Relaxed structures: PdPtSbBi

In PdPtSbBi, every Bi atom was replaced by Na, As, Cd or Pb. Each began in the structure of PdPtSbBi, and the atoms and the lattice relaxed within its symmetry.

PdPtSbAs (P3m1), relaxed in PBE (VASP):
{"group": "P3m1", "cell": {"a": 4.029, "c": 5.62}, "sites": [["As", "1b", "1/3", "2/3", 0.236], ["Pd", "1a", 0, 0, 0.4969], ["Pt", "1a", 0, 0, 0.0098], ["Sb", "1c", "2/3", "1/3", 0.7573]]}

PdPtSbPb (P3m1), relaxed in PBE (VASP):
{"group": "P3m1", "cell": {"a": 4.247, "c": 5.639}, "sites": [["Pb", "1b", "1/3", "2/3", 0.2499], ["Pd", "1a", 0, 0, 0.5027], ["Pt", "1a", 0, 0, 0.9899], ["Sb", "1c", "2/3", "1/3", 0.7576]]}

PdPtSbNa (P3m1), held on the lattice of PdPtSbBi, relaxed in PBE (VASP):
{"group": "P3m1", "cell": {"a": 4.273, "c": 5.663}, "sites": [["Na", "1b", "1/3", "2/3", 0.252], ["Pd", "1a", 0, 0, 0.4974], ["Pt", "1a", 0, 0, 0.9803], ["Sb", "1c", "2/3", "1/3", 0.7704]]}
